Relaxed structures: BaAl2ZrO6

In BaAl2ZrO6, every Ba atom was replaced by Ca, Sr or Pb. Each began in the structure of BaAl2ZrO6, and the atoms and the lattice relaxed within its symmetry.

BaAl2ZrO6 (R32), unstable to distortion according to a learned potential, relaxed in r2SCAN+rVV10:
{"group": "R32", "cell": {"a": 5.333, "c": 13.099}, "sites": [["Al", "6c", 0, 0, 0.2544], ["Ba", "3a", 0, 0, 0], ["O", "9d", 0, 0.4666, 0], ["O", "9e", 0, 0.6113, 0.5], ["Zr", "3b", 0, 0, 0.5]]}

CaAl2ZrO6 (R32), unstable to distortion according to a learned potential, relaxed in HSE06:
{"group": "R32", "cell": {"a": 5.199, "c": 12.543}, "sites": [["Al", "6c", 0, 0, 0.2526], ["Ca", "3a", 0, 0, 0], ["O", "9d", 0, 0.429, 0], ["O", "9e", 0, 0.6073, 0.5], ["Zr", "3b", 0, 0, 0.5]]}

CaAl2ZrO6 (R32), unstable to distortion according to a learned potential, relaxed in r2SCAN+rVV10:
{"group": "R32", "cell": {"a": 5.196, "c": 12.507}, "sites": [["Al", "6c", 0, 0, 0.2524], ["Ca", "3a", 0, 0, 0], ["O", "9d", 0, 0.4297, 0], ["O", "9e", 0, 0.6046, 0.5], ["Zr", "3b", 0, 0, 0.5]]}

SrAl2ZrO6 (R32), unstable to distortion according to a learned potential, relaxed in HSE06:
{"group": "R32", "cell": {"a": 5.252, "c": 12.768}, "sites": [["Al", "6c", 0, 0, 0.2533], ["O", "9d", 0, 0.4485, 0], ["O", "9e", 0, 0.6087, 0.5], ["Sr", "3a", 0, 0, 0], ["Zr", "3b", 0, 0, 0.5]]}

SrAl2ZrO6 (R32), unstable to distortion according to a learned potential, relaxed in r2SCAN+rVV10:
{"group": "R32", "cell": {"a": 5.25, "c": 12.74}, "sites": [["Al", "6c", 0, 0, 0.253], ["O", "9d", 0, 0.4499, 0], ["O", "9e", 0, 0.6056, 0.5], ["Sr", "3a", 0, 0, 0], ["Zr", "3b", 0, 0, 0.5]]}

PbAl2ZrO6 (R32), unstable to distortion according to a learned potential, relaxed in HSE06:
{"group": "R32", "cell": {"a": 5.286, "c": 12.909}, "sites": [["Al", "6c", 0, 0, 0.2534], ["O", "9d", 0, 0.4526, 0], ["O", "9e", 0, 0.6116, 0.5], ["Pb", "3a", 0, 0, 0], ["Zr", "3b", 0, 0, 0.5]]}

PbAl2ZrO6 (R32), unstable to distortion according to a learned potential, relaxed in r2SCAN+rVV10:
{"group": "R32", "cell": {"a": 5.284, "c": 12.874}, "sites": [["Al", "6c", 0, 0, 0.253], ["O", "9d", 0, 0.4531, 0], ["O", "9e", 0, 0.6085, 0.5], ["Pb", "3a", 0, 0, 0], ["Zr", "3b", 0, 0, 0.5]]}

SrAl2ZrO6 (R32), held on the lattice of BaAl2ZrO6, relaxed in HSE06:
{"group": "R32", "cell": {"a": 5.332, "c": 13.122}, "sites": [["Al", "6c", 0, 0, 0.2551], ["O", "9d", 0, 0.4478, 0], ["O", "9e", 0, 0.6143, 0.5], ["Sr", "3a", 0, 0, 0], ["Zr", "3b", 0, 0, 0.5]]}

SrAl2ZrO6 (R32), held on the lattice of BaAl2ZrO6, relaxed in PBEsol:
{"group": "R32", "cell": {"a": 5.334, "c": 13.082}, "sites": [["Al", "6c", 0, 0, 0.2545], ["O", "9d", 0, 0.4473, 0], ["O", "9e", 0, 0.6129, 0.5], ["Sr", "3a", 0, 0, 0], ["Zr", "3b", 0, 0, 0.5]]}

SrAl2ZrO6 (R32), held on the lattice of BaAl2ZrO6, relaxed in r2SCAN+rVV10:
{"group": "R32", "cell": {"a": 5.333, "c": 13.1}, "sites": [["Al", "6c", 0, 0, 0.2546], ["O", "9d", 0, 0.4492, 0], ["O", "9e", 0, 0.6112, 0.5], ["Sr", "3a", 0, 0, 0], ["Zr", "3b", 0, 0, 0.5]]}
